Computed properties of Hf2Fe3As2 (R3m)

This crystal was modelled from Ti2Fe3As2 (R3m) by replacing Ti by Hf.

Method
Structure relaxed by HSE06 in the program VASP. Also run on that structure: MS2 (GPAW). Relaxed separately: r2SCAN (VASP) and the machine-learned potential MACE-MPA-0+D3(BJ).

Computing times, on virtual CPUs of a shared Intel Xeon server
Method | k-points | One run
HSE06 (VASP) | 4×4×4 | not given
r2SCAN (VASP) | 7×7×7 | not given
MS2 (GPAW) | 7×7×7 | 20 min on 2 CPUs
DSH (VASP) | 4×4×4 | not given
MACE-MPA-0+D3(BJ) | n/a | under 1 s on 1 CPU
One run is the wall time to compute the 7-atom cell from scratch, at fixed geometry with those k-points, plus any analysis of its bands, orbitals and charges, which differs between methods. One run of DSH (VASP) leaves out the run for its permittivity. Semilocal runs correct the energies, forces and stresses of HSE06 (VASP) for a coarse k-mesh, and a single run's time leaves them out.

The properties listed below are for a state with no moment on Fe. The HSE06 k-mesh is coarse, which can put its gap about 0.05 eV off.

Structure
{"space_group": "R3m (No. 160, hexagonal axes)", "abc_angstrom": [4.106, 4.106, 20.096], "angles": [90, 90, 120], "sites": [["Hf", "3a", 0, 0, 0.9994], ["Hf", "3a", 0, 0, 0.4893], ["Fe", "3a", 0, 0, 0.1243], ["Fe", "3a", 0, 0, 0.6156], ["Fe", "3a", 0, 0, 0.8721], ["As", "3a", 0, 0, 0.2493], ["As", "3a", 0, 0, 0.7415]]}

Properties
Property | Method and value
Band gap (eV) | HSE06 gives 1.42, r2SCAN gives 0.79, MS2 gives 0.90
Formation energy (eV/atom) | HSE06 gives −0.056, r2SCAN gives −0.277, MACE-MPA-0+D3(BJ) gives −0.444
Volume per atom (Å³) | HSE06 gives 13.97, r2SCAN gives 14.22, MACE-MPA-0+D3(BJ) gives 14.04
Bulk modulus (GPa) | MACE-MPA-0+D3(BJ) gives 199
Harmonic-mean electron mass (m_e) | r2SCAN gives 0.954
Harmonic-mean hole mass (m_e) | r2SCAN gives 0.43

In HSE06 the gap is indirect; the valence edge is mainly Fe d, Hf d and Fe p; the conduction edge is mainly Fe d.

Stability
At 0 K, MACE-MPA-0+D3(BJ) finds no imaginary vibration in a supercell of 28 atoms.